Relaxed structures: Zn2SeTe

In Zn2SeTe, a fraction x of the Zn atoms was replaced by Hg. Every composition used one cell of 16 atoms with 8 of these sites, and the atoms and the lattice relaxed.

Zn2SeTe (P3m1), relaxed in r2SCAN (VASP):
{"group": "P3m1", "cell": {"a": 4.161, "c": 6.838}, "sites": [["Se", "1a", 0, 0, 0.6243], ["Te", "1b", "1/3", "2/3", 0.1276], ["Zn", "1a", 0, 0, 0.9832], ["Zn", "1b", "1/3", "2/3", 0.5149]]}

Zn5Hg3Se4Te4 (Cm), relaxed in PBEsol (VASP):
{"group": "Cm", "cell": {"a": 14.787, "b": 8.481, "c": 7.011, "beta": 90.05}, "sites": [["Hg", "2a", 0.0865, 0.5, 0.4974], ["Hg", "2a", 0.4108, 0, 0.0127], ["Hg", "2a", 0.4215, 0.5, 0.0229], ["Se", "2a", 0.4099, 0, 0.3906], ["Se", "2a", 0.4177, 0.5, 0.3983], ["Se", "4b", 0.1707, 0.2371, 0.3658], ["Te", "2a", 0.0888, 0.5, 0.8954], ["Te", "2a", 0.0913, 0, 0.8611], ["Te", "4b", 0.3244, 0.2561, 0.8562], ["Zn", "2a", 0.0855, 0, 0.4813], ["Zn", "4b", 0.1673, 0.2449, 0.0174], ["Zn", "4b", 0.3315, 0.2484, 0.4808]]}

Zn3Hg5Se4Te4 (Cm), relaxed in PBEsol (VASP):
{"group": "Cm", "cell": {"a": 15.056, "b": 8.659, "c": 7.148, "beta": 90.09}, "sites": [["Hg", "2a", 0.422, 0.5, 0.0061], ["Hg", "4b", 0.1613, 0.256, 0.0227], ["Hg", "4b", 0.3357, 0.247, 0.494], ["Se", "2a", 0.4253, 0.5, 0.379], ["Se", "2a", 0.4262, 0, 0.3576], ["Se", "4b", 0.1593, 0.2512, 0.3913], ["Te", "2a", 0.0739, 0.5, 0.8518], ["Te", "2a", 0.0879, 0, 0.8464], ["Te", "4b", 0.3343, 0.2381, 0.8853], ["Zn", "2a", 0.0814, 0.5, 0.4786], ["Zn", "2a", 0.0825, 0, 0.4779], ["Zn", "2a", 0.4196, 0, 0.0158]]}

ZnHg7Se4Te4 (P3m1), relaxed in PBEsol (VASP):
{"group": "P3m1", "cell": {"a": 8.854, "c": 7.279}, "sites": [["Hg", "1b", "1/3", "2/3", 0.0043], ["Hg", "3d", 0.0044, 0.5022, 0.5096], ["Hg", "3d", 0.3198, 0.1599, 0.9776], ["Se", "1b", "1/3", "2/3", 0.6342], ["Se", "3d", 0.3157, 0.1579, 0.6152], ["Te", "1a", 0, 0, 0.1565], ["Te", "3d", 0.5039, 0.0078, 0.1243], ["Zn", "1a", 0, 0, 0.5249]]}

Hg2SeTe (P3m1), relaxed in r2SCAN (VASP):
{"group": "P3m1", "cell": {"a": 4.516, "c": 7.398}, "sites": [["Hg", "1a", 0, 0, 0.4872], ["Hg", "1c", "2/3", "1/3", 0.0141], ["Se", "1c", "2/3", "1/3", 0.3765], ["Te", "1a", 0, 0, 0.8722]]}
